RbHg2ScTe4 (I222)

RbHg2ScTe4 was derived from RbHg2InTe4 (I222) by replacing In by Sc.

How was it computed?
Structure relaxed by r2SCAN in the program VASP. Also run on that structure: G0W0@PBEsol (VASP). Relaxed separately: PBEsol (GPAW).

Computing times, on virtual CPUs of a shared Intel Xeon server
Method | k-points | One run
r2SCAN (VASP) | 4×4×4 | not given
PBEsol (GPAW) | 4×4×4 | 2.1 min on 2 CPUs
MGGAC (VASP) | 4×4×4 | not given
rSCAN (GPAW) | 4×4×4 | 5.7 min on 2 CPUs
DSH (VASP) | 3×3×3 | not given
HSE06 (VASP) | 2×2×2 | not given
G0W0@PBEsol (VASP) | 2×2×2 | not given
evGW@r2SCAN (VASP) | 2×2×2 | not given
One run is the wall time to compute the 8-atom cell from scratch, at fixed geometry with those k-points, plus any analysis of its bands, orbitals and charges, which differs between methods. One run of DSH (VASP) leaves out the run for its permittivity. Semilocal runs correct the energies, forces and stresses of HSE06 (VASP) for a coarse k-mesh, and a single run's time leaves them out.

The G0W0@PBEsol gap is rough, as its basis and k-mesh aren't fully converged. Spin-orbit coupling is left out of the properties listed below, though the crystal holds Hg and Te.

Where are the atoms?
The crystal is orthorhombic (I222). Its primitive cell in POSCAR format:
RbHg2ScTe4
1.0
-3.6699 4.5465 4.7941
3.6699 -4.5465 4.7941
3.6699 4.5465 -4.7941
Rb Sc Te Hg
1 1 4 2
Direct
0 0 0
0.5 0.5 0
0.514 0.547 0.3996
0.1474 0.1143 0.6004
0.486 0.8857 0.033
0.8526 0.453 0.967
0.6671 0.1671 0.5
0.3329 0.8329 0.5

What does the calculation predict?
Property | Method and value
Band gap (eV) | r2SCAN gives 1.51, G0W0@PBEsol gives 2.32, PBEsol gives 1.17
Formation energy (eV/atom) | r2SCAN gives −0.747, PBEsol gives −0.570
Volume per atom (Å³) | r2SCAN gives 40.00, PBEsol gives 36.95
Bulk modulus (GPa) | r2SCAN gives 12, PBEsol gives 14

In r2SCAN the gap is indirect; the valence edge is mainly Te p. evGW@r2SCAN tends to overestimate gaps. The self-consistent evGW@r2SCAN in the program VASP gives a band gap of 2.99 eV. The machine-learned potential PET-OMAD-S+D3(BJ) disagrees on the volume per atom, giving 33.30 Å³.

What is known of its stability?
At 0 K, PBEsol finds no imaginary vibration at the zone centre, though the machine-learned potential PET-OMAD-S+D3(BJ) finds it unstable against strain.